Relaxed structures: WMoO6

A uniaxial stress strained WMoO6 along [010]. Positive strain is tensile. Indices refer to the conventional cell of the ordered crystal (P21). The atoms and the rest of the lattice relaxed, so that the only stress is the imposed one.

WMoO6 (P21), -0.75% uniaxial strain along [010], relaxed in PBEsol (GPAW):
{"group": "P2_1", "cell": {"a": 3.905, "b": 7.427, "c": 7.588, "beta": 90.05}, "sites": [["Mo", "2a", 0.0703, 0.7307, 0.5281], ["O", "2a", 0.0012, 0.0031, 0.9716], ["O", "2a", 0.007, 0.2827, 0.7395], ["O", "2a", 0.0075, 0.5012, 0.4733], ["O", "2a", 0.0082, 0.7237, 0.7579], ["O", "2a", 0.4897, 0.755, 0.012], ["O", "2a", 0.4911, 0.2498, 0.4875], ["W", "2a", 0.0593, 0.2537, 0.9702]]}

WMoO6 (P21), -1.5% uniaxial strain along [010], relaxed in PBEsol (GPAW):
{"group": "P2_1", "cell": {"a": 3.914, "b": 7.371, "c": 7.563, "beta": 90.05}, "sites": [["Mo", "2a", 0.0718, 0.7313, 0.5288], ["O", "2a", 0.001, 0.0023, 0.9639], ["O", "2a", 0.007, 0.5014, 0.4655], ["O", "2a", 0.0074, 0.2902, 0.7387], ["O", "2a", 0.0083, 0.7157, 0.7588], ["O", "2a", 0.4889, 0.7547, 0.0133], ["O", "2a", 0.4908, 0.2495, 0.486], ["W", "2a", 0.0619, 0.2549, 0.9691]]}

WMoO6 (P21), -2.25% uniaxial strain along [010], relaxed in PBEsol (GPAW):
{"group": "P2_1", "cell": {"a": 3.914, "b": 7.315, "c": 7.574, "beta": 90.06}, "sites": [["Mo", "2a", 0.07, 0.7601, 0.5357], ["O", "2a", 0.0001, 0.9953, 0.9598], ["O", "2a", 0.0053, 0.0017, 0.5422], ["O", "2a", 0.0065, 0.7072, 0.7596], ["O", "2a", 0.0111, 0.2893, 0.738], ["O", "2a", 0.4866, 0.7477, 0.015], ["O", "2a", 0.4924, 0.2487, 0.4843], ["W", "2a", 0.064, 0.2499, 0.9668]]}

WMoO6 (P21), -2.25% uniaxial strain along [010], other dimensions held, relaxed in PBEsol (GPAW):
{"group": "P2_1", "cell": {"a": 3.896, "b": 7.315, "c": 7.648, "beta": 90.07}, "sites": [["Mo", "2a", 0.0694, 0.7353, 0.5345], ["O", "2a", 0.0007, 0.0003, 0.9637], ["O", "2a", 0.0047, 0.5024, 0.4666], ["O", "2a", 0.0087, 0.7147, 0.7602], ["O", "2a", 0.0088, 0.2891, 0.7376], ["O", "2a", 0.4877, 0.7532, 0.0158], ["O", "2a", 0.4907, 0.2512, 0.4828], ["W", "2a", 0.0598, 0.2538, 0.9641]]}
